Magnetic moments of V3Cr3B (Fd-3m)

The starting structure is that of Nb3Cr3C (Fd-3m), with Nb replaced by V, and C replaced by B.

Method
VASP relaxed the atoms and the lattice in PBE, with PBE PAW potentials (B, V_pv, Cr_pv), a 520 eV cutoff, Gaussian smearing of 0.1 eV and 4×4×4 k-points along the computed cell's own vectors. The spins are collinear and spin–orbit coupling is left out, so no moment has an orbital part. An atom's moment is the part within a sphere round it, so the atoms' moments needn't add up to the cell's.

Computing times, on virtual CPUs of a shared Intel Xeon server
Method | k-points | Work | Runs | Total CPU time
PBE (VASP) | 4×4×4 | 1 cell of 28 atoms, relaxed | 2 | 71 min
A total includes any relaxation, mostly from another method's geometry, and further runs for band edges, spin states, other properties or references, whose cells and meshes can differ.

The PBE formation energy is against the pure elements, each relaxed by the same method, and has no fitted corrections. In a test on known compounds, such values lay typically 0.05 eV per atom from measured enthalpies, and over 0.18 in one case of ten. It doesn't show whether the crystal is stable against other compounds.

Results
Net spin moment of the 28-atom cell: PBE gives 0.00 μB
Formation energy: PBE gives −0.056 eV/atom
Volume: PBE gives 12.01 Å³ per atom

In PBE the state given has no atom with a moment of 0.1 μB or more, and no gap or one of under 0.1 eV. Its spins started with sizes of 2.5 μB on V and 3 μB on Cr. The crystal was relaxed from a start with parallel spins. No antiparallel start was tried, and one might keep its moments. The relaxation kept the symmetry of the atoms and their starting spins. Any distortions of under 0.02 Å were then averaged out.

Structure
The crystal is cubic, Fd-3m (No. 227, origin choice 1), with a = 11.039 Å. These and the sites are of the conventional cell, and the computed one has 28 atoms.

Element | Site | Position | Spin moment in PBE (μB)
B | 16d | 0.1250, 0.1250, 0.6250 | 0.00
V | 48f | 0, 0, 0.3073 | 0.00
Cr | 16c | 0.1250, 0.1250, 0.1250 | 0.00
Cr | 32e | 0.1667, 0.1667, 1/3 | 0.00